Crystal record: Ba2SrMnReO8 (R3m)

Ba2SrMnReO8 was modelled from Ba3Mn2O8 (R-3m) by replacing 33.3% of the Ba by Sr in an ordered pattern, then replacing 50% of the Mn by Re in an ordered pattern.

We optimised the atoms and lattice with plane-wave r2SCAN in our DFT code, keeping the symmetry. For comparison we relaxed it with PBEsol (our DFT code).

Computing times, on virtual CPUs of a shared Intel Xeon server
Method | k-points | One run
r2SCAN (our DFT code) | 6×6×6 | 4 min on 2 CPUs
PBEsol (our DFT code) | 6×6×6 | 5.3 min on 1 CPU
r2SCAN (our DFT code, second run) | 6×6×6 | 7 min on 2 CPUs
MGGAC (VASP) | 6×6×6 | not given
HISS (our DFT code) | 6×6×6 | 2.6 min on 12 CPUs
HSE06 (our DFT code) | 6×6×6 | 2.5 min on 12 CPUs
One run is the wall time to compute the 13-atom cell from scratch, at fixed geometry with those k-points, plus any analysis of its bands, orbitals and charges, which differs between methods.

A machine-learned potential finds that this structure, once disturbed, distorts and gains at least 122 meV per atom. r2SCAN often misses the gap of magnetic compounds like this one. The formation energy's elemental references include antiferromagnetic fcc Mn. The density of states is a broadened average over interpolated bands, and can be 20% or more from the value at the Fermi level itself. Bulk Ba2SrMnReO8 was computed with parallel spins. At its relaxed geometry under PBEsol, the lower of two antiparallel starts ends within 15 meV per magnetic atom, so the true order is left open.

data_Ba2SrMnReO8
_symmetry_space_group_name_H-M 'R3m'
_symmetry_Int_Tables_number 160
_cell_length_a 5.814
_cell_length_b 5.814
_cell_length_c 21.137
_cell_angle_alpha 90
_cell_angle_beta 90
_cell_angle_gamma 120
loop_
_atom_site_label
_atom_site_fract_x
_atom_site_fract_y
_atom_site_fract_z
O1 0 0 0.6794
O2 0 0 0.3229
O3 0.1705 0.3409 0.0973
O4 0.5045 0.009 0.2345
Re1 0 0 0.5952
Mn1 0 0 0.4033
Sr1 0 0 0.0068
Ba1 0 0 0.7959
Ba2 0 0 0.2009

Property | r2SCAN | PBEsol
Formation energy (eV/atom) | −2.417 | −2.237
Spin moment per atom (μB) | 0.31 | 0.31
Volume per atom (Å³) | 15.87 | 15.48
Density of states within 0.4 eV of E_F (states/eV per atom) | 0.34 | 0.43

It has no band gap in r2SCAN, and the states at the Fermi level are mainly O p, Re d and Mn d. LDA in the program VASP disagrees on the density of states within 0.4 eV of E_F, giving 0.65 states/eV per atom.

At 0 K, r2SCAN finds it unstable, with imaginary vibration at the zone centre (down to 449i cm⁻¹).